Computed properties of MoNi (P-6m2)

MoNi was derived from PdNi (P-6m2; itself made from Ni by substitution) by replacing Pd by Mo.

VASP relaxed the cell in PBEsol, with PBE PAW potentials (Ni, Mo_sv), a 500 eV cutoff, Gaussian smearing of 0.1 eV. A copy was also relaxed with the machine-learned potential PET-OMat-S.

Computing times, on virtual CPUs of a shared server
Method | k-points | One run
PBEsol (VASP) | 16×16×9 | 22 s on 1 CPU
r2SCAN (VASP) | 16×16×9 | 2 min on 1 CPU
PET-OMat-S | n/a | under 1 s on 1 CPU
One run is the wall time to compute the 2-atom cell from scratch, at fixed geometry with those k-points, plus any analysis of its bands, orbitals and charges, which differs between methods.

A machine-learned potential finds that this structure, once disturbed, distorts and gains at least 138 meV per atom. The properties listed below are for a state with no moment on Ni. The plasma energy is the unscreened one, from the bands' slopes on the Fermi surface, which was sampled on a fine grid of its own, and not on the k-mesh. It is not the plasmon's energy, which is shifted by transitions between bands. Among metals that have been measured, Drude fits to optical data mostly come within 10% of such values for simple and noble metals. They are up to about 40% lower for transition metals and their compounds, and lower still for strongly correlated ones. The mean over directions is a root mean square. The product ρλ of resistivity and mean free path follows from the Fermi surface alone, which was sampled on a fine grid of its own, and not on the k-mesh. It assumes one mean free path λ for all electrons, and gives neither ρ nor λ by itself. The smaller it is, the less resistivity a thin film's or wire's surfaces add. As a guide to real films it is rough: among metals that have been measured, fits to resistivity against thickness match it for some, and are larger for most, at times tenfold. The mean over directions is a harmonic one.

The crystal is hexagonal (P-6m2). Its primitive cell in extended XYZ format, in Å:
2
Lattice="2.6587 0 0 -1.3293 2.3025 0 0 0 4.2431" pbc="T T T"
Ni 0 0 0
Mo 0 1.535 2.122

Method | Formation energy (eV/atom) | Volume per atom (Å³) | Drude plasma energy (mean over directions), in eV | Resistivity times mean free path, ρλ (mean over directions), in 10⁻¹⁶ Ω m²
PBEsol | 0.138 | 12.99 | 6.95 | 5.59
PET-OMat-S | 0.146 | 13.41 | n/a | n/a

It has no band gap in PBEsol, and the states at the Fermi level are mainly Mo d and Ni d.

At 0 K, PBEsol finds it unstable against strain. In PBEsol it is unstable against its elements.